Relaxed structures: NbRu3Ni2Al4

Films of NbRu3Ni2Al4 with (010) faces were cut to different thicknesses. Each has the bulk's composition, and bare surfaces. Indices refer to the conventional cell of the ordered crystal (Amm2). The in-plane lattice was held at the bulk's, and all atoms relaxed.

NbRu3Ni2Al4 (Amm2), relaxed in r2SCAN+rVV10:
{"group": "Amm2", "cell": {"a": 3.072, "b": 4.172, "c": 20.607}, "sites": [["Al", "2a", 0, 0, 0.2026], ["Al", "2a", 0, 0, 0.3984], ["Al", "2a", 0, 0, 0.8029], ["Al", "2a", 0, 0, 0.9974], ["Nb", "2a", 0, 0, 0.5999], ["Ni", "2b", 0.5, 0, 0.0988], ["Ni", "2b", 0.5, 0, 0.9009], ["Ru", "2b", 0.5, 0, 0.3031], ["Ru", "2b", 0.5, 0, 0.497], ["Ru", "2b", 0.5, 0, 0.6989]]}

The (010) surface of NbRu3Ni2Al4 (Amm2), 4.2 Å film, relaxed in r2SCAN:
20
Lattice="20.6545 0 0 0 3.0779 0 0 0 15.0881" pbc="T T F"
Al 2.123 0 6.417
Nb 18.572 0 6.44
Ru 20.628 1.539 6.43
Al 6.213 0 6.542
Ru 4.164 1.539 6.488
Ru 16.553 1.539 6.453
Al 10.366 0 6.607
Al 14.362 0 6.637
Ni 8.275 1.539 6.667
Ni 12.343 1.539 6.701
Ni 2.016 1.539 8.387
Ni 18.603 1.539 8.421
Al 0.039 0 8.481
Al 4.035 0 8.451
Al 16.54 0 8.546
Nb 8.245 0 8.648
Ru 6.225 1.539 8.636
Ru 14.491 1.539 8.6
Al 12.45 0 8.671
Ru 10.301 1.539 8.659

The (010) surface of NbRu3Ni2Al4 (Amm2), 4.2 Å film, relaxed in PBEsol:
20
Lattice="20.5706 0 0 0 3.0691 0 0 0 15.0881" pbc="T T F"
Al 2.113 0 6.374
Al 6.192 0 6.477
Al 10.317 0 6.548
Nb 18.498 0 6.498
Ru 4.147 1.535 6.545
Ru 16.501 1.535 6.498
Ru 20.544 1.535 6.48
Al 14.302 0 6.574
Ni 8.242 1.535 6.605
Ni 12.282 1.535 6.725
Ni 1.997 1.535 8.363
Al 0.031 0 8.54
Al 4.017 0 8.514
Ru 14.433 1.535 8.543
Ni 18.528 1.535 8.483
Nb 8.213 0 8.59
Al 16.477 0 8.611
Ru 6.216 1.535 8.59
Ru 10.259 1.535 8.608
Al 12.398 0 8.714

The (010) surface of NbRu3Ni2Al4 (Amm2), 4.2 Å film, relaxed in r2SCAN+rVV10:
20
Lattice="20.6074 0 0 0 3.0722 0 0 0 15.0881" pbc="T T F"
Al 2.117 0 6.409
Nb 18.53 0 6.441
Ru 20.582 1.536 6.437
Al 6.203 0 6.532
Ru 4.156 1.536 6.493
Ru 16.515 1.536 6.457
Al 10.34 0 6.596
Al 14.328 0 6.63
Ni 8.256 1.536 6.665
Ni 12.314 1.536 6.706
Ni 2.01 1.536 8.382
Ni 18.56 1.536 8.423
Al 0.036 0 8.492
Al 4.025 0 8.458
Nb 8.227 0 8.647
Al 16.506 0 8.556
Ru 6.211 1.536 8.631
Ru 14.459 1.536 8.595
Al 12.421 0 8.679
Ru 10.278 1.536 8.651

The (010) surface of NbRu3Ni2Al4 (Amm2), 6.3 Å film, relaxed in r2SCAN:
30
Lattice="20.6545 0 0 0 3.0779 0 0 0 17.1761" pbc="T T F"
Nb 18.605 0 6.38
Al 2.073 0 6.508
Al 6.154 0 6.474
Al 10.354 0 6.48
Al 14.422 0 6.519
Ru 16.649 1.539 6.528
Ru 4.065 1.539 6.571
Ni 8.266 1.539 6.593
Ru 20.621 1.539 6.601
Ni 12.39 1.539 6.672
Al 4.033 0 8.588
Nb 8.23 0 8.588
Al 12.468 0 8.588
Al 16.566 0 8.588
Al 20.646 0 8.588
Ni 2.006 1.539 8.588
Ru 6.156 1.539 8.588
Ru 10.395 1.539 8.588
Ru 14.502 1.539 8.588
Ni 18.601 1.539 8.588
Ni 12.39 1.539 10.504
Ru 4.065 1.539 10.605
Ni 8.266 1.539 10.583
Ru 16.649 1.539 10.648
Ru 20.621 1.539 10.575
Al 2.073 0 10.668
Al 6.154 0 10.702
Al 10.354 0 10.696
Al 14.422 0 10.657
Nb 18.605 0 10.796

The (010) surface of NbRu3Ni2Al4 (Amm2), 6.3 Å film, relaxed in PBEsol:
30
Lattice="20.5706 0 0 0 3.0691 0 0 0 17.1761" pbc="T T F"
Nb 18.525 0 6.396
Al 2.069 0 6.478
Al 6.15 0 6.459
Al 10.301 0 6.475
Al 14.357 0 6.508
Ru 16.573 1.535 6.533
Ru 4.065 1.535 6.584
Ni 8.234 1.535 6.593
Ru 20.536 1.535 6.602
Ni 12.334 1.535 6.681
Al 4.009 0 8.588
Nb 8.192 0 8.588
Al 12.418 0 8.588
Al 16.506 0 8.588
Al 20.557 0 8.588
Ni 1.985 1.535 8.588
Ru 6.135 1.535 8.588
Ru 10.348 1.535 8.588
Ru 14.455 1.535 8.588
Ni 18.522 1.535 8.588
Ni 12.334 1.535 10.495
Ru 4.065 1.535 10.592
Ni 8.234 1.535 10.583
Ru 16.573 1.535 10.643
Ru 20.536 1.535 10.574
Al 2.069 0 10.698
Al 6.15 0 10.717
Al 10.301 0 10.701
Al 14.357 0 10.668
Nb 18.525 0 10.78

The (010) surface of NbRu3Ni2Al4 (Amm2), 6.3 Å film, relaxed in r2SCAN+rVV10:
30
Lattice="20.6074 0 0 0 3.0722 0 0 0 17.1761" pbc="T T F"
Nb 18.562 0 6.382
Al 2.069 0 6.506
Al 6.145 0 6.471
Al 10.328 0 6.476
Al 14.387 0 6.517
Ru 16.608 1.536 6.532
Ru 4.058 1.536 6.573
Ni 8.247 1.536 6.594
Ru 20.576 1.536 6.604
Ni 12.36 1.536 6.676
Al 4.023 0 8.588
Nb 8.211 0 8.588
Al 12.439 0 8.588
Al 16.528 0 8.588
Al 20.599 0 8.588
Ni 2.001 1.536 8.588
Ru 6.142 1.536 8.588
Ru 10.371 1.536 8.588
Ru 14.47 1.536 8.588
Ni 18.556 1.536 8.588
Ni 12.36 1.536 10.5
Ru 4.058 1.536 10.603
Ni 8.247 1.536 10.582
Ru 16.608 1.536 10.644
Ru 20.576 1.536 10.572
Al 2.069 0 10.67
Al 6.145 0 10.706
Al 10.328 0 10.7
Al 14.387 0 10.66
Nb 18.562 0 10.794

The (010) surface of NbRu3Ni2Al4 (Amm2), 8.4 Å film, relaxed in r2SCAN:
40
Lattice="20.6545 0 0 0 3.0779 0 0 0 19.2642" pbc="T T F"
Al 6.135 0 6.407
Al 10.395 0 6.412
Nb 18.587 0 6.43
Al 14.405 0 6.534
Ni 8.288 1.539 6.492
Ru 16.623 1.539 6.535
Al 2.065 0 6.553
Ru 4.061 1.539 6.612
Ru 20.62 1.539 6.634
Ni 12.384 1.539 6.664
Nb 8.259 0 8.439
Al 4.068 0 8.584
Al 12.45 0 8.581
Al 16.535 0 8.604
Al 20.644 0 8.63
Ru 6.223 1.539 8.569
Ru 10.381 1.539 8.592
Ru 14.458 1.539 8.619
Ni 18.599 1.539 8.601
Ni 2.022 1.539 8.657
Al 10.317 0 10.634
Ru 4.131 1.539 10.645
Ni 12.349 1.539 10.607
Al 2.123 0 10.683
Al 6.207 0 10.66
Al 14.395 0 10.68
Ru 0.054 1.539 10.673
Ni 8.272 1.539 10.663
Ru 16.55 1.539 10.695
Nb 18.586 0 10.825
Ni 2.057 1.539 12.6
Ru 10.292 1.539 12.63
Al 4.078 0 12.73
Al 12.392 0 12.712
Ru 6.295 1.539 12.729
Ru 14.389 1.539 12.652
Nb 8.26 0 12.834
Ni 18.615 1.539 12.772
Al 0.067 0 12.852
Al 16.462 0 12.858

The (010) surface of NbRu3Ni2Al4 (Amm2), 8.4 Å film, relaxed in PBEsol:
40
Lattice="20.5706 0 0 0 3.0691 0 0 0 19.2642" pbc="T T F"
Al 6.125 0 6.389
Al 10.343 0 6.405
Nb 18.511 0 6.449
Al 2.061 0 6.52
Al 14.345 0 6.516
Ni 8.254 1.535 6.493
Ru 16.553 1.535 6.549
Ru 4.058 1.535 6.628
Ru 20.532 1.535 6.644
Ni 12.329 1.535 6.676
Nb 8.221 0 8.442
Al 4.043 0 8.595
Al 12.4 0 8.588
Al 16.48 0 8.612
Al 20.553 0 8.638
Ru 6.197 1.535 8.565
Ru 10.334 1.535 8.587
Ru 14.41 1.535 8.613
Ni 18.523 1.535 8.609
Ni 2.004 1.535 8.654
Al 10.268 0 10.626
Ni 12.29 1.535 10.61
Al 2.115 0 10.676
Al 6.195 0 10.652
Al 14.329 0 10.669
Ru 0.048 1.535 10.677
Ru 4.125 1.535 10.651
Ni 8.238 1.535 10.655
Ru 16.482 1.535 10.699
Nb 18.506 0 10.823
Ni 2.044 1.535 12.588
Ru 10.247 1.535 12.62
Ru 14.343 1.535 12.636
Al 4.059 0 12.748
Al 12.346 0 12.744
Ru 6.268 1.535 12.716
Nb 8.226 0 12.816
Ni 18.539 1.535 12.771
Al 0.058 0 12.859
Al 16.41 0 12.876

The (010) surface of NbRu3Ni2Al4 (Amm2), 8.4 Å film, relaxed in r2SCAN+rVV10:
40
Lattice="20.6074 0 0 0 3.0722 0 0 0 19.2642" pbc="T T F"
Al 6.126 0 6.404
Al 10.368 0 6.41
Nb 18.545 0 6.434
Al 14.37 0 6.531
Ni 8.268 1.536 6.499
Ru 16.583 1.536 6.541
Al 2.061 0 6.551
Ru 4.054 1.536 6.617
Ru 20.574 1.536 6.639
Ni 12.354 1.536 6.671
Nb 8.24 0 8.445
Al 4.057 0 8.588
Al 12.422 0 8.585
Al 16.498 0 8.607
Al 20.598 0 8.632
Ru 6.207 1.536 8.57
Ru 10.357 1.536 8.592
Ru 14.426 1.536 8.619
Ni 18.556 1.536 8.603
Ni 2.017 1.536 8.658
Al 10.294 0 10.632
Ru 4.122 1.536 10.645
Ni 12.321 1.536 10.606
Al 2.118 0 10.679
Al 6.194 0 10.657
Al 14.361 0 10.677
Ru 0.053 1.536 10.672
Ni 8.253 1.536 10.661
Ru 16.511 1.536 10.694
Nb 18.544 0 10.82
Ni 2.051 1.536 12.593
Ru 10.27 1.536 12.625
Ru 14.358 1.536 12.647
Al 4.067 0 12.733
Al 12.365 0 12.713
Ru 6.279 1.536 12.723
Nb 8.241 0 12.83
Ni 18.572 1.536 12.766
Al 0.065 0 12.854
Al 16.429 0 12.86
